Relaxed structures: Ca2FeIrO6

One point defect at a time was put into Ca2FeIrO6: O vacancy (3-fold site); Fe vacancy. The perfect cell has 40 atoms. Its lattice was held, and the atoms relaxed.

Ca2FeIrO6 (C2/m), spin-polarized, not the ground state, relaxed in r2SCAN+rVV10:
{"group": "C2/m", "cell": {"a": 9.384, "b": 5.429, "c": 5.483, "beta": 125.58}, "sites": [["Ca", "4i", 0.2497, 0, 0.7352], ["Fe", "2a", 0, 0, 0], ["Ir", "2d", 0, 0.5, 0.5], ["O", "4i", 0.2466, 0.5, 0.84], ["O", "8j", 0.0515, 0.2513, 0.304]]}

A neutral O vacancy (3-fold site) in Ca2FeIrO6 (C2/m), 40-atom cell, spin-polarized, not the ground state, relaxed in PBEsol (doubtful):
39
Lattice="-3.1574 -5.3027 4.389 3.1574 -5.3027 -4.389 6.0987 -5.3027 4.323" pbc="T T T"
O 2.752 -6.594 -3.056
O 5.018 -6.617 -1.311
Ca 3.067 -5.303 -1.116
O 2.833 -7.93 -0.641
Fe 9.247 -10.605 -0.064
Fe 4.617 -7.961 -0.048
O 1.802 -10.605 0.611
O 6.418 -7.984 0.573
Ca 6.155 -10.605 1.109
Ca 1.49 -8.053 1.152
Ca 1.49 -2.552 1.152
O 4.228 -11.938 1.289
O -0.405 -9.314 1.333
O 4.228 -9.273 1.289
O 4.12 -6.67 1.259
O -0.38 -6.613 1.284
O -0.38 -3.992 1.284
Ir 2.96 -5.303 2.078
Ir 3.032 -10.605 2.159
Ir -1.56 -7.939 2.181
Ir -1.56 -2.666 2.181
O 1.879 -6.654 2.999
O 6.533 -6.606 2.993
O 1.879 -3.951 2.999
O 6.675 -11.881 3.089
O 1.861 -9.292 3.078
O 6.675 -9.33 3.089
Ca 4.645 -13.271 3.181
Ca 4.645 -7.94 3.181
Ca -0.019 -5.303 3.204
O 4.23 -10.605 3.707
O -0.324 -7.979 3.748
O 4.415 -5.303 3.742
Fe 6.007 -10.605 4.31
Fe 1.459 -7.947 4.341
O 3.261 -7.924 4.962
Ca 2.855 -10.605 5.496
O 0.963 -9.238 5.648
O 3.375 -9.302 7.382

A neutral O vacancy (3-fold site) in Ca2FeIrO6 (C2/m), 40-atom cell, spin-polarized, not the ground state, relaxed in r2SCAN+rVV10 (doubtful):
39
Lattice="-3.1794 -5.4288 4.4668 3.1794 -5.4288 -4.4668 6.2046 -5.4288 4.445" pbc="T T T"
O 2.681 -6.762 -3.1
Ir 1.611 -8.125 -2.224
O 5.121 -6.769 -1.38
Ca 3.166 -5.429 -1.141
O 2.824 -8.06 -0.667
Fe 4.699 -8.136 -0.007
O 1.896 -10.858 0.7
O 6.57 -8.147 0.671
Ca 6.26 -10.858 1.167
Ca 1.477 -8.227 1.18
Ca 1.477 -2.631 1.18
O -0.429 -6.782 1.328
O -0.429 -4.076 1.328
O 4.271 -12.197 1.361
O -0.498 -9.524 1.367
O 4.271 -9.518 1.361
O 4.219 -6.778 1.357
Ir 3.092 -10.858 2.198
Ir -1.569 -8.161 2.242
Ir 3.073 -5.429 2.219
O 1.94 -6.769 3.026
O 1.94 -4.088 3.026
O 1.941 -9.517 3.087
O 6.749 -6.799 3.111
O 6.738 -12.179 3.163
O 6.738 -9.536 3.163
Ca -0.028 -5.429 3.235
Ca 4.722 -13.591 3.256
Ca 4.722 -8.124 3.256
O 4.445 -5.429 3.734
O 4.231 -10.858 3.756
O -0.355 -8.226 3.8
Fe 6.013 -10.858 4.391
Fe 6.204 -5.429 4.443
Fe 1.519 -8.15 4.46
O 3.39 -8.14 5.138
Ca 2.977 -10.858 5.681
O 1.04 -9.509 5.824
O 3.569 -9.487 7.578

A neutral Fe vacancy in Ca2FeIrO6 (C2/m), 40-atom cell, spin-polarized, not the ground state, relaxed in r2SCAN:
{"group": "C2/m", "cell": {"a": 10.993, "b": 10.899, "c": 9.369, "beta": 125.84}, "sites": [["Ca", "4i", 0.1119, 0, 0.753], ["Ca", "4i", 0.1321, 0.5, 0.7673], ["Ca", "8j", 0.1125, 0.2312, 0.2368], ["Fe", "2b", 0, 0.5, 0], ["Fe", "4h", 0, 0.2517, 0.5], ["Ir", "4e", 0.25, 0.25, 0], ["Ir", "4i", 0.2447, 0.5, 0.4898], ["O", "4i", 0.1763, 0.5, 0.2472], ["O", "4i", 0.1849, 0, 0.2749], ["O", "8j", 0.096, 0.3752, 0.4345], ["O", "8j", 0.0978, 0.3708, 0.9484], ["O", "8j", 0.102, 0.1235, 0.4509], ["O", "8j", 0.1135, 0.1263, 0.9567], ["O", "8j", 0.1727, 0.2526, 0.7506]]}

A neutral Fe vacancy in Ca2FeIrO6 (C2/m), 40-atom cell, spin-polarized, not the ground state, relaxed in PBEsol (doubtful):
{"group": "C2/m", "cell": {"a": 10.813, "b": 10.605, "c": 9.195, "beta": 125.61}, "sites": [["Ca", "4i", 0.1103, 0, 0.7532], ["Ca", "4i", 0.1371, 0.5, 0.7651], ["Ca", "8j", 0.1122, 0.2234, 0.2341], ["Fe", "2b", 0, 0.5, 0], ["Fe", "4h", 0, 0.2514, 0.5], ["Ir", "4e", 0.25, 0.25, 0], ["Ir", "4i", 0.2383, 0.5, 0.4803], ["O", "4i", 0.1682, 0.5, 0.2301], ["O", "4i", 0.1758, 0, 0.2721], ["O", "8j", 0.086, 0.3732, 0.9336], ["O", "8j", 0.0892, 0.3712, 0.4374], ["O", "8j", 0.098, 0.1252, 0.451], ["O", "8j", 0.1197, 0.1218, 0.9754], ["O", "8j", 0.1705, 0.2361, 0.7439]]}

A neutral Fe vacancy in Ca2FeIrO6 (C2/m), 40-atom cell, spin-polarized, not the ground state, relaxed in r2SCAN+rVV10:
{"group": "C2/m", "cell": {"a": 10.966, "b": 10.858, "c": 9.384, "beta": 125.58}, "sites": [["Ca", "4i", 0.1353, 0, 0.7686], ["Ca", "4i", 0.1415, 0.5, 0.7534], ["Ca", "8j", 0.1244, 0.2312, 0.237], ["Fe", "2b", 0, 0.5, 0], ["Fe", "4h", 0, 0.2483, 0.5], ["Ir", "4e", 0.25, 0.25, 0], ["Ir", "4i", 0.2448, 0.5, 0.4889], ["O", "4i", 0.0714, 0.5, 0.2476], ["O", "4i", 0.0914, 0, 0.2766], ["O", "8j", 0.0787, 0.2485, 0.7513], ["O", "8j", 0.1494, 0.3711, 0.0522], ["O", "8j", 0.151, 0.3763, 0.5487], ["O", "8j", 0.1559, 0.1257, 0.0423], ["O", "8j", 0.1615, 0.125, 0.5663]]}
